Crystal record: TiNb4VN6 (P3m1)

The starting structure is that of NbN (Fm-3m), with 1/6 of the Nb replaced by V and 1/6 of the Nb replaced by Ti in one ordered arrangement.

How was it computed?
We optimised the atoms and lattice with plane-wave PBEsol in VASP, keeping the symmetry. For comparison we relaxed it with the machine-learned potential MACE-MPA-0.

Computing times, on virtual CPUs of a shared server
Method | k-points | One run
PBEsol (VASP) | 13×13×2 | 2 min on 4 CPUs
r2SCAN (VASP) | 13×13×2 | 6.7 min on 4 CPUs
MACE-MPA-0 | n/a | under 1 s on 1 CPU
One run is the wall time to compute the 12-atom cell from scratch, at fixed geometry with those k-points, plus any analysis of its bands, orbitals and charges, which differs between methods.

A machine-learned potential finds that this structure, once disturbed, distorts and gains at least 36 meV per atom. The density of states is a broadened average over interpolated bands, and can be 20% or more from the value at the Fermi level itself.

Where are the atoms?
The crystal is trigonal (P3m1). Its primitive cell in extended XYZ format, in Å:
12
Lattice="3.0349 0 0 -1.5175 2.6283 0 0 0 14.9964" pbc="T T T"
N 0 0 0.093
N 0 1.752 2.663
N 1.517 0.876 4.898
N 0 0 7.508
N 0 1.752 9.866
N 1.517 0.876 12.482
Ti 1.517 0.876 8.687
V 0 0 3.745
Nb 1.517 0.876 1.381
Nb 0 1.752 6.207
Nb 0 0 11.169
Nb 0 1.752 13.78

What does the calculation predict?
Formation energy (eV/atom): PBEsol gives −1.324, MACE-MPA-0 gives −1.086
Volume per atom (Å³): PBEsol gives 9.97, MACE-MPA-0 gives 10.35
Bulk modulus (GPa): MACE-MPA-0 gives 286
Density of states within 0.4 eV of E_F (states/eV per atom): PBEsol gives 0.53

It has no band gap in PBEsol, and the states at the Fermi level are mainly Nb d and V d.

What is known of its stability?
At 0 K, MACE-MPA-0 finds it unstable, with imaginary vibration in a supercell of 48 atoms (down to 150i cm⁻¹).